Relaxed structures: GaAlN2

Biaxial strain was applied to GaAlN2 in the (0001) plane. Positive strain is tensile. The atoms and the rest of the lattice relaxed, so that the only stress is the imposed one.

GaAlN2 (P3m1), -1% biaxial strain in the (0001) plane, relaxed in PBEsol (ABINIT):
{"group": "P3m1", "cell": {"a": 3.116, "c": 10.24}, "sites": [["Al", "1a", 0, 0, 0.7524], ["Al", "1c", "2/3", "1/3", 0.9961], ["Ga", "1a", 0, 0, 0.2472], ["Ga", "1c", "2/3", "1/3", 0.5032], ["N", "1a", 0, 0, 0.4379], ["N", "1a", 0, 0, 0.9375], ["N", "1c", "2/3", "1/3", 0.1812], ["N", "1c", "2/3", "1/3", 0.6945]]}

GaAlN2 (P3m1), -0.5% biaxial strain in the (0001) plane, relaxed in PBEsol (ABINIT):
{"group": "P3m1", "cell": {"a": 3.132, "c": 10.214}, "sites": [["Al", "1a", 0, 0, 0.7521], ["Al", "1c", "2/3", "1/3", 0.9958], ["Ga", "1a", 0, 0, 0.2468], ["Ga", "1c", "2/3", "1/3", 0.5028], ["N", "1a", 0, 0, 0.4382], ["N", "1a", 0, 0, 0.9379], ["N", "1c", "2/3", "1/3", 0.1815], ["N", "1c", "2/3", "1/3", 0.6949]]}

GaAlN2 (P3m1), +0.5% biaxial strain in the (0001) plane, relaxed in PBEsol (ABINIT):
{"group": "P3m1", "cell": {"a": 3.163, "c": 10.161}, "sites": [["Al", "1a", 0, 0, 0.7515], ["Al", "1c", "2/3", "1/3", 0.9952], ["Ga", "1a", 0, 0, 0.246], ["Ga", "1c", "2/3", "1/3", 0.5021], ["N", "1a", 0, 0, 0.439], ["N", "1a", 0, 0, 0.9385], ["N", "1c", "2/3", "1/3", 0.1822], ["N", "1c", "2/3", "1/3", 0.6955]]}

GaAlN2 (P3m1), +1% biaxial strain in the (0001) plane, relaxed in PBEsol (ABINIT):
{"group": "P3m1", "cell": {"a": 3.179, "c": 10.134}, "sites": [["Al", "1a", 0, 0, 0.7513], ["Al", "1c", "2/3", "1/3", 0.9948], ["Ga", "1a", 0, 0, 0.2456], ["Ga", "1c", "2/3", "1/3", 0.5017], ["N", "1a", 0, 0, 0.4393], ["N", "1a", 0, 0, 0.9388], ["N", "1c", "2/3", "1/3", 0.1826], ["N", "1c", "2/3", "1/3", 0.6959]]}

GaAlN2 (P3m1), +1% biaxial strain in the (0001) plane, other dimensions held, relaxed in PBEsol (ABINIT):
{"group": "P3m1", "cell": {"a": 3.179, "c": 10.188}, "sites": [["Al", "1a", 0, 0, 0.7515], ["Al", "1c", "2/3", "1/3", 0.9951], ["Ga", "1a", 0, 0, 0.2459], ["Ga", "1c", "2/3", "1/3", 0.5019], ["N", "1a", 0, 0, 0.4391], ["N", "1a", 0, 0, 0.9385], ["N", "1c", "2/3", "1/3", 0.1824], ["N", "1c", "2/3", "1/3", 0.6956]]}
